Computed properties of BeZnSnPbSb4 (I-4)

This crystal was derived from BeZnSn2As4 (I-4) by replacing 50% of the Sn by Pb in an ordered pattern, then replacing As by Sb.

Method
The geometry is from r2SCAN (500 eV cutoff) under symmetry constraints. Values from PBEsol and the machine-learned potential PET-OMat-S follow a separate relaxation.

Computing times, on virtual CPUs of a shared Intel Xeon server
Method | k-points | One run
r2SCAN | 9×9×9 | 2.8 min on 4 CPUs
PBEsol | 9×9×9 | 7.6 min on 4 CPUs
r2SCAN+SOC | 9×9×9 | 10 min on 4 CPUs
HSE06 | 9×9×9 | 4.4 min on 16 CPUs
HISS | 9×9×9 | 3.1 min on 16 CPUs
PET-OMat-S | n/a | under 1 s on 1 CPU
One run is the wall time to compute the 8-atom cell from scratch, at fixed geometry with those k-points, plus any analysis of its bands, orbitals and charges, which differs between methods.

The density of states is a broadened average over interpolated bands, and can be 20% or more from the value at the Fermi level itself.

Properties
Method | Formation energy (eV/atom) | Volume per atom (Å³) | Bulk modulus (GPa) | Density of states at E_F (states/eV per atom)
r2SCAN | −0.028 | 30.44 | n/a | 0.07
PBEsol | 0.067 | 29.82 | n/a | 0.12
PET-OMat-S | 0.033 | 31.29 | 42 | n/a

It has no band gap in r2SCAN, and the states at the Fermi level are mainly Sb p.

Stability
At 0 K, PET-OMat-S finds no imaginary vibration in a supercell of 64 atoms.

Structure
The crystal is tetragonal (I-4). Its primitive cell in extended XYZ format, in Å:
8
Lattice="-3.1158 3.1158 6.2719 3.1158 -3.1158 6.2719 3.1158 3.1158 -6.2719" pbc="T T T"
Be 0 0 0
Zn 3.116 0 3.136
Sb -1.674 1.84 7.812
Sb 1.84 1.674 4.732
Sb 4.79 1.276 1.54
Sb 1.276 1.442 -1.54
Pb 0 0 6.272
Sn 0 3.116 3.136